Relaxed structures: TiH2

One point defect at a time was put into TiH2: H vacancy; Ti vacancy; C interstitial. The perfect cell has 48 atoms. Its lattice was held, and the atoms relaxed.

A neutral H vacancy in TiH2 (Fm-3m), 48-atom cell, relaxed in r2SCAN (VASP):
{"group": "I-43m", "cell": {"a": 8.819}, "sites": [["H", "6b", 0, 0, 0.5], ["H", "8c", 0.2492, 0.2492, 0.2492], ["H", "12d", 0, 0.25, 0.5], ["H", "12e", 0, 0, 0.2483], ["H", "24g", 0.0001, 0.2497, 0.7503], ["Ti", "8c", 0.1228, 0.1228, 0.1228], ["Ti", "24g", 0.1251, 0.1251, 0.6252]]}

A neutral Ti vacancy in TiH2 (Fm-3m), 48-atom cell, relaxed in r2SCAN (VASP):
{"group": "Im-3m", "cell": {"a": 8.819}, "sites": [["H", "16f", 0.1252, 0.1252, 0.1252], ["H", "48k", 0.1246, 0.1246, 0.375], ["Ti", "6b", 0, 0, 0.5], ["Ti", "24h", 0, 0.2474, 0.2474]]}

A neutral C interstitial in TiH2 (Fm-3m), 48-atom cell, relaxed in r2SCAN (VASP):
{"group": "Im-3m", "cell": {"a": 8.819}, "sites": [["C", "2a", 0, 0, 0], ["H", "16f", 0.1342, 0.1342, 0.1342], ["H", "48k", 0.1239, 0.1239, 0.3745], ["Ti", "8c", 0.25, 0.25, 0.25], ["Ti", "12d", 0, 0.25, 0.5], ["Ti", "12e", 0, 0, 0.2411]]}

A neutral C interstitial in TiH2 (Fm-3m), 48-atom cell, relaxed in PBEsol (GPAW):
{"group": "Im-3m", "cell": {"a": 8.752}, "sites": [["C", "2a", 0, 0, 0], ["H", "16f", 0.1333, 0.1333, 0.1333], ["H", "48k", 0.1239, 0.1239, 0.3743], ["Ti", "8c", 0.25, 0.25, 0.25], ["Ti", "12d", 0, 0.25, 0.5], ["Ti", "12e", 0, 0, 0.2417]]}
